Relaxed structures: HfVSe4

In HfVSe4, every V atom was replaced by Nb, Mo or Ta. Each began in the structure of HfVSe4, and the atoms and the lattice relaxed within its symmetry.

HfMoSe4 (P2/m), unstable to distortion according to a learned potential, relaxed in PBE+D3(BJ) (VASP):
{"group": "P2/m", "cell": {"a": 6.029, "b": 3.477, "c": 6.065, "beta": 90.07}, "sites": [["Hf", "1a", 0, 0, 0], ["Mo", "1e", 0.5, 0.5, 0], ["Se", "2m", 0.3421, 0, 0.7304], ["Se", "2n", 0.1749, 0.5, 0.2763]]}

HfMoSe4 (P2/m), held on the lattice of HfVSe4, spin-polarized, relaxed in PBE+D3(BJ) (VASP):
{"group": "P2/m", "cell": {"a": 5.932, "b": 3.532, "c": 6.139, "beta": 90.12}, "sites": [["Hf", "1a", 0, 0, 0], ["Mo", "1f", 0, 0.5, 0.5], ["Se", "2m", 0.2708, 0, 0.6577], ["Se", "2n", 0.2771, 0.5, 0.1756]]}
